Relaxed structures: Cu2ZnSnSe4

In Cu2ZnSnSe4, one Sn atom in 4 was replaced by Ca, Sc or Rh. All runs used one cell of 32 atoms, in which the atoms and the lattice relaxed.

Cu2ZnSnSe4 (I-42m), relaxed in r2SCAN+D3(BJ)-ATM:
{"group": "I-42m", "cell": {"a": 5.67, "c": 11.355}, "sites": [["Cu", "4d", 0, 0.5, 0.25], ["Se", "8i", 0.2409, 0.2409, 0.8656], ["Sn", "2b", 0, 0, 0.5], ["Zn", "2a", 0, 0, 0]]}

Ca substituting for Sn in Cu2ZnSnSe4 (I-42m), 1 in 4, relaxed in r2SCAN:
{"group": "I-4m2", "cell": {"a": 8.044, "c": 23.116}, "sites": [["Ca", "2a", 0, 0, 0], ["Cu", "16j", 0.2436, 0.2467, 0.6254], ["Se", "8i", 0, 0.233, 0.6871], ["Se", "8i", 0, 0.2474, 0.1804], ["Se", "8i", 0, 0.2608, 0.4344], ["Se", "8i", 0, 0.2702, 0.9266], ["Sn", "2b", 0, 0, 0.5], ["Sn", "2c", 0, 0.5, 0.25], ["Sn", "2d", 0, 0.5, 0.75], ["Zn", "4e", 0, 0, 0.2438], ["Zn", "4f", 0, 0.5, 0.5068]]}

Ca substituting for Sn in Cu2ZnSnSe4 (I-42m), 1 in 4, relaxed in PBEsol:
{"group": "I-4m2", "cell": {"a": 7.996, "c": 22.877}, "sites": [["Ca", "2a", 0, 0, 0], ["Cu", "16j", 0.2438, 0.247, 0.6256], ["Se", "8i", 0, 0.2313, 0.686], ["Se", "8i", 0, 0.2456, 0.1794], ["Se", "8i", 0, 0.2622, 0.4332], ["Se", "8i", 0, 0.2714, 0.9263], ["Sn", "2b", 0, 0, 0.5], ["Sn", "2c", 0, 0.5, 0.25], ["Sn", "2d", 0, 0.5, 0.75], ["Zn", "4e", 0, 0, 0.2439], ["Zn", "4f", 0, 0.5, 0.5055]]}

Ca substituting for Sn in Cu2ZnSnSe4 (I-42m), 1 in 4, relaxed in r2SCAN+D3(BJ)-ATM:
{"group": "I-4m2", "cell": {"a": 8.007, "c": 23.026}, "sites": [["Ca", "2a", 0, 0, 0], ["Cu", "16j", 0.2433, 0.2465, 0.6254], ["Se", "8i", 0, 0.2324, 0.6871], ["Se", "8i", 0, 0.2474, 0.1802], ["Se", "8i", 0, 0.2611, 0.4344], ["Se", "8i", 0, 0.2702, 0.9266], ["Sn", "2b", 0, 0, 0.5], ["Sn", "2c", 0, 0.5, 0.25], ["Sn", "2d", 0, 0.5, 0.75], ["Zn", "4e", 0, 0, 0.2435], ["Zn", "4f", 0, 0.5, 0.5066]]}

Sc substituting for Sn in Cu2ZnSnSe4 (I-42m), 1 in 4, relaxed in r2SCAN:
{"group": "I-4m2", "cell": {"a": 8.036, "c": 22.837}, "sites": [["Cu", "16j", 0.2483, 0.2505, 0.6242], ["Sc", "2a", 0, 0, 0], ["Se", "8i", 0, 0.2391, 0.6837], ["Se", "8i", 0, 0.2426, 0.182], ["Se", "8i", 0, 0.2577, 0.9334], ["Se", "8i", 0, 0.2599, 0.4333], ["Sn", "2b", 0, 0, 0.5], ["Sn", "2c", 0, 0.5, 0.25], ["Sn", "2d", 0, 0.5, 0.75], ["Zn", "4e", 0, 0, 0.2485], ["Zn", "4f", 0, 0.5, 0.5033]]}

Sc substituting for Sn in Cu2ZnSnSe4 (I-42m), 1 in 4, relaxed in PBEsol:
{"group": "I-4m2", "cell": {"a": 7.989, "c": 22.614}, "sites": [["Cu", "16j", 0.2484, 0.2506, 0.6242], ["Sc", "2a", 0, 0, 0], ["Se", "8i", 0, 0.2376, 0.6826], ["Se", "8i", 0, 0.2407, 0.181], ["Se", "8i", 0, 0.2581, 0.933], ["Se", "8i", 0, 0.2617, 0.4323], ["Sn", "2b", 0, 0, 0.5], ["Sn", "2c", 0, 0.5, 0.25], ["Sn", "2d", 0, 0.5, 0.75], ["Zn", "4e", 0, 0, 0.2487], ["Zn", "4f", 0, 0.5, 0.5028]]}

Sc substituting for Sn in Cu2ZnSnSe4 (I-42m), 1 in 4, relaxed in r2SCAN+D3(BJ)-ATM:
{"group": "I-4m2", "cell": {"a": 8.001, "c": 22.741}, "sites": [["Cu", "16j", 0.2481, 0.2504, 0.6242], ["Sc", "2a", 0, 0, 0], ["Se", "8i", 0, 0.2388, 0.6837], ["Se", "8i", 0, 0.2424, 0.1819], ["Se", "8i", 0, 0.2579, 0.9333], ["Se", "8i", 0, 0.2602, 0.4332], ["Sn", "2b", 0, 0, 0.5], ["Sn", "2c", 0, 0.5, 0.25], ["Sn", "2d", 0, 0.5, 0.75], ["Zn", "4e", 0, 0, 0.2484], ["Zn", "4f", 0, 0.5, 0.5032]]}

Rh substituting for Sn in Cu2ZnSnSe4 (I-42m), 1 in 4, relaxed in r2SCAN:
{"group": "I-4m2", "cell": {"a": 8.022, "c": 22.486}, "sites": [["Cu", "16j", 0.2423, 0.2489, 0.8778], ["Rh", "2a", 0, 0, 0], ["Se", "8i", 0, 0.2384, 0.1829], ["Se", "8i", 0, 0.2435, 0.938], ["Se", "8i", 0, 0.244, 0.6802], ["Se", "8i", 0, 0.2606, 0.4331], ["Sn", "2b", 0, 0, 0.5], ["Sn", "2c", 0, 0.5, 0.25], ["Sn", "2d", 0, 0.5, 0.75], ["Zn", "4e", 0, 0, 0.2522], ["Zn", "4f", 0, 0.5, 0.5031]]}

Rh substituting for Sn in Cu2ZnSnSe4 (I-42m), 1 in 4, relaxed in PBEsol:
{"group": "I-4m2", "cell": {"a": 7.982, "c": 22.243}, "sites": [["Cu", "16j", 0.2434, 0.2481, 0.8776], ["Rh", "2a", 0, 0, 0], ["Se", "8i", 0, 0.236, 0.1822], ["Se", "8i", 0, 0.2418, 0.9374], ["Se", "8i", 0, 0.2429, 0.6787], ["Se", "8i", 0, 0.2634, 0.4324], ["Sn", "2b", 0, 0, 0.5], ["Sn", "2c", 0, 0.5, 0.25], ["Sn", "2d", 0, 0.5, 0.75], ["Zn", "4e", 0, 0, 0.2529], ["Zn", "4f", 0, 0.5, 0.5038]]}

Rh substituting for Sn in Cu2ZnSnSe4 (I-42m), 1 in 4, relaxed in r2SCAN+D3(BJ)-ATM:
{"group": "I-4m2", "cell": {"a": 7.99, "c": 22.381}, "sites": [["Cu", "16j", 0.2424, 0.2489, 0.8777], ["Rh", "2a", 0, 0, 0], ["Se", "8i", 0, 0.2381, 0.1828], ["Se", "8i", 0, 0.2438, 0.9379], ["Se", "8i", 0, 0.2438, 0.6801], ["Se", "8i", 0, 0.261, 0.433], ["Sn", "2b", 0, 0, 0.5], ["Sn", "2c", 0, 0.5, 0.25], ["Sn", "2d", 0, 0.5, 0.75], ["Zn", "4e", 0, 0, 0.2523], ["Zn", "4f", 0, 0.5, 0.5031]]}
